Relaxed structures: Ba2Cu4SnGe3

In Ba2Cu4SnGe3, one Ge atom in 9 (4-fold site) was replaced by Sb or Bi. All runs used one cell of 30 atoms, in which the atoms and the lattice relaxed.

Ba2Cu4SnGe3 (C222), relaxed in r2SCAN:
{"group": "C222", "cell": {"a": 6.25, "b": 6.266, "c": 10.604}, "sites": [["Ba", "4k", 0.25, 0.25, 0.2382], ["Cu", "2a", 0, 0, 0], ["Cu", "2b", 0, 0.5, 0], ["Cu", "4k", 0.25, 0.25, 0.6375], ["Ge", "2d", 0, 0, 0.5], ["Ge", "4k", 0.25, 0.25, 0.8848], ["Sn", "2c", 0, 0.5, 0.5]]}

Ba2Cu4SnGe3 (C222), relaxed in PBEsol:
{"group": "C222", "cell": {"a": 6.182, "b": 6.202, "c": 10.47}, "sites": [["Ba", "4k", 0.25, 0.25, 0.2382], ["Cu", "2a", 0, 0, 0], ["Cu", "2b", 0, 0.5, 0], ["Cu", "4k", 0.25, 0.25, 0.6395], ["Ge", "2d", 0, 0, 0.5], ["Ge", "4k", 0.25, 0.25, 0.8835], ["Sn", "2c", 0, 0.5, 0.5]]}

Ba2Cu4SnGe3 (C222), relaxed in HISS:
{"group": "C222", "cell": {"a": 6.246, "b": 6.254, "c": 10.72}, "sites": [["Ba", "4k", 0.25, 0.25, 0.2369], ["Cu", "2a", 0, 0, 0], ["Cu", "2b", 0, 0.5, 0], ["Cu", "4k", 0.25, 0.25, 0.6404], ["Ge", "2d", 0, 0, 0.5], ["Ge", "4k", 0.25, 0.25, 0.8868], ["Sn", "2c", 0, 0.5, 0.5]]}

Ba2Cu4SnGe3 (C222), relaxed in HSE06:
{"group": "C222", "cell": {"a": 6.263, "b": 6.277, "c": 10.718}, "sites": [["Ba", "4k", 0.25, 0.25, 0.2372], ["Cu", "2a", 0, 0, 0], ["Cu", "2b", 0, 0.5, 0], ["Cu", "4k", 0.25, 0.25, 0.6401], ["Ge", "2d", 0, 0, 0.5], ["Ge", "4k", 0.25, 0.25, 0.8859], ["Sn", "2c", 0, 0.5, 0.5]]}

Sb substituting for Ge (4-fold site) in Ba2Cu4SnGe3 (C222), 1 in 9, relaxed in r2SCAN:
{"group": "C222", "cell": {"a": 6.286, "b": 18.961, "c": 10.602}, "sites": [["Ba", "4k", 0.25, 0.25, 0.7646], ["Ba", "8l", 0.2497, 0.0836, 0.2361], ["Cu", "2a", 0, 0, 0], ["Cu", "2b", 0, 0.5, 0], ["Cu", "4g", 0, 0.1666, 0], ["Cu", "4g", 0, 0.3334, 0], ["Cu", "4k", 0.25, 0.25, 0.3591], ["Cu", "8l", 0.2397, 0.4122, 0.64], ["Ge", "4h", 0, 0.332, 0.5], ["Ge", "4k", 0.25, 0.25, 0.1142], ["Ge", "8l", 0.2492, 0.4166, 0.8851], ["Sb", "2d", 0, 0, 0.5], ["Sn", "2c", 0, 0.5, 0.5], ["Sn", "4h", 0, 0.1704, 0.5]]}

Sb substituting for Ge (4-fold site) in Ba2Cu4SnGe3 (C222), 1 in 9, relaxed in PBEsol:
{"group": "C222", "cell": {"a": 6.219, "b": 18.763, "c": 10.469}, "sites": [["Ba", "4k", 0.25, 0.25, 0.7644], ["Ba", "8l", 0.2497, 0.0837, 0.2362], ["Cu", "2a", 0, 0, 0], ["Cu", "2b", 0, 0.5, 0], ["Cu", "4g", 0, 0.1665, 0], ["Cu", "4g", 0, 0.3334, 0], ["Cu", "4k", 0.25, 0.25, 0.3577], ["Cu", "8l", 0.2404, 0.4125, 0.6416], ["Ge", "4h", 0, 0.3322, 0.5], ["Ge", "4k", 0.25, 0.25, 0.1151], ["Ge", "8l", 0.2492, 0.4167, 0.8842], ["Sb", "2d", 0, 0, 0.5], ["Sn", "2c", 0, 0.5, 0.5], ["Sn", "4h", 0, 0.17, 0.5]]}

Sb substituting for Ge (4-fold site) in Ba2Cu4SnGe3 (C222), 1 in 9, relaxed in HSE06:
{"group": "C222", "cell": {"a": 6.293, "b": 19.011, "c": 10.713}, "sites": [["Ba", "4k", 0.25, 0.25, 0.7658], ["Ba", "8l", 0.2491, 0.0833, 0.2354], ["Cu", "2a", 0, 0, 0], ["Cu", "2b", 0, 0.5, 0], ["Cu", "4g", 0, 0.1664, 0], ["Cu", "4g", 0, 0.3336, 0], ["Cu", "4k", 0.25, 0.25, 0.3557], ["Cu", "8l", 0.2402, 0.4124, 0.6425], ["Ge", "4h", 0, 0.3319, 0.5], ["Ge", "4k", 0.25, 0.25, 0.1126], ["Ge", "8l", 0.249, 0.4167, 0.886], ["Sb", "2d", 0, 0, 0.5], ["Sn", "2c", 0, 0.5, 0.5], ["Sn", "4h", 0, 0.1707, 0.5]]}

Bi substituting for Ge (4-fold site) in Ba2Cu4SnGe3 (C222), 1 in 9, relaxed in r2SCAN:
{"group": "C222", "cell": {"a": 6.313, "b": 19.016, "c": 10.604}, "sites": [["Ba", "4k", 0.25, 0.25, 0.7656], ["Ba", "8l", 0.249, 0.0839, 0.2346], ["Bi", "2d", 0, 0, 0.5], ["Cu", "2a", 0, 0, 0], ["Cu", "2b", 0, 0.5, 0], ["Cu", "4g", 0, 0.1668, 0], ["Cu", "4g", 0, 0.333, 0], ["Cu", "4k", 0.25, 0.25, 0.3593], ["Cu", "8l", 0.2315, 0.4093, 0.6424], ["Ge", "4h", 0, 0.3309, 0.5], ["Ge", "4k", 0.25, 0.25, 0.1141], ["Ge", "8l", 0.2486, 0.4164, 0.8857], ["Sn", "2c", 0, 0.5, 0.5], ["Sn", "4h", 0, 0.1711, 0.5]]}

Bi substituting for Ge (4-fold site) in Ba2Cu4SnGe3 (C222), 1 in 9, relaxed in PBEsol:
{"group": "C222", "cell": {"a": 6.245, "b": 18.818, "c": 10.473}, "sites": [["Ba", "4k", 0.25, 0.25, 0.7654], ["Ba", "8l", 0.2491, 0.0839, 0.2346], ["Bi", "2d", 0, 0, 0.5], ["Cu", "2a", 0, 0, 0], ["Cu", "2b", 0, 0.5, 0], ["Cu", "4g", 0, 0.1668, 0], ["Cu", "4g", 0, 0.333, 0], ["Cu", "4k", 0.25, 0.25, 0.3577], ["Cu", "8l", 0.2324, 0.4096, 0.644], ["Ge", "4h", 0, 0.3312, 0.5], ["Ge", "4k", 0.25, 0.25, 0.115], ["Ge", "8l", 0.2488, 0.4165, 0.885], ["Sn", "2c", 0, 0.5, 0.5], ["Sn", "4h", 0, 0.1708, 0.5]]}

Bi substituting for Ge (4-fold site) in Ba2Cu4SnGe3 (C222), 1 in 9, relaxed in HISS:
{"group": "C222", "cell": {"a": 6.3, "b": 18.998, "c": 10.718}, "sites": [["Ba", "4k", 0.25, 0.25, 0.7675], ["Ba", "8l", 0.2481, 0.0835, 0.2338], ["Bi", "2d", 0, 0, 0.5], ["Cu", "2a", 0, 0, 0], ["Cu", "2b", 0, 0.5, 0], ["Cu", "4g", 0, 0.1663, 0], ["Cu", "4g", 0, 0.3334, 0], ["Cu", "4k", 0.25, 0.25, 0.3547], ["Cu", "8l", 0.2321, 0.4093, 0.645], ["Ge", "4h", 0, 0.3306, 0.5], ["Ge", "4k", 0.25, 0.25, 0.111], ["Ge", "8l", 0.2481, 0.4166, 0.8872], ["Sn", "2c", 0, 0.5, 0.5], ["Sn", "4h", 0, 0.1721, 0.5]]}

Bi substituting for Ge (4-fold site) in Ba2Cu4SnGe3 (C222), 1 in 9, relaxed in HSE06:
{"group": "C222", "cell": {"a": 6.322, "b": 19.062, "c": 10.716}, "sites": [["Ba", "4k", 0.25, 0.25, 0.7668], ["Ba", "8l", 0.2483, 0.0836, 0.2341], ["Bi", "2d", 0, 0, 0.5], ["Cu", "2a", 0, 0, 0], ["Cu", "2b", 0, 0.5, 0], ["Cu", "4g", 0, 0.1665, 0], ["Cu", "4g", 0, 0.3333, 0], ["Cu", "4k", 0.25, 0.25, 0.3556], ["Cu", "8l", 0.2322, 0.4095, 0.6448], ["Ge", "4h", 0, 0.3308, 0.5], ["Ge", "4k", 0.25, 0.25, 0.1122], ["Ge", "8l", 0.2483, 0.4165, 0.8866], ["Sn", "2c", 0, 0.5, 0.5], ["Sn", "4h", 0, 0.1716, 0.5]]}
